Relaxed structures: ZnGa2S2Te2

In ZnGa2S2Te2, a fraction x of the Te atoms was replaced by Se. Every composition used one cell of 7 atoms with 2 of these sites, and the atoms and the lattice relaxed.

ZnGa2S2Te2 (P1), relaxed in r2SCAN (GPAW):
7
Lattice="5.5688 -0.0009 -0.0058 -0.0168 5.7588 0.0044 -2.7204 -2.6532 5.6126" pbc="T T T"
Zn 0.006 0.012 0.015
S 1.45 4.495 1.337
Te 4.09 1.595 1.526
Ga 0.195 3.166 2.781
Te -1.419 -0.992 4.037
S 1.457 1.829 4.214
Ga 0.069 0.54 5.553

ZnGa2S2Te2 (P1), relaxed in HSE06 (VASP):
7
Lattice="5.6015 -0.0032 0.0016 -0.0193 5.7901 0.0196 -2.7278 -2.6517 5.5948" pbc="T T T"
Zn 0.003 0.019 0.018
S 1.457 4.493 1.345
Te 4.114 1.619 1.542
Ga 0.206 3.184 2.786
Te -1.399 -0.984 4.019
S 1.45 1.856 4.219
Ga 0.074 0.563 5.546

ZnGa2S2TeSe (P1), relaxed in r2SCAN (GPAW):
7
Lattice="5.5425 -0.0552 0.0328 -0.0731 5.5808 -0.0318 -2.6426 -2.58 5.4737" pbc="T T T"
S 1.402 4.375 1.283
Te 4.033 1.452 1.531
Ga 0.13 3.094 2.73
Se -1.281 -1.006 3.99
S 1.443 1.724 4.063
Zn -2.594 -2.518 5.427
Ga 0.077 0.434 5.414

ZnGa2S2Se2 (P1), relaxed in r2SCAN (GPAW):
7
Lattice="5.4203 0.0059 -0.0218 -0.0094 5.4519 -0.0644 -2.6674 -2.582 5.3867" pbc="T T T"
S 1.423 4.287 1.277
Se 4.008 1.513 1.385
Ga 0.088 2.966 2.613
Se -1.361 -0.997 3.895
S 1.411 1.621 3.937
Ga 0.058 0.355 5.31
Zn -2.647 -2.475 5.368

ZnGa2S2Se2 (P1), relaxed in HSE06 (VASP):
7
Lattice="5.4535 0.006 -0.0196 -0.0095 5.4852 -0.0567 -2.6815 -2.5903 5.379" pbc="T T T"
S 1.427 4.284 1.278
Se 4.037 1.545 1.39
Ga 0.094 2.984 2.615
Se -1.341 -0.999 3.889
S 1.395 1.643 3.944
Ga 0.059 0.368 5.308
Zn -2.662 -2.476 5.361
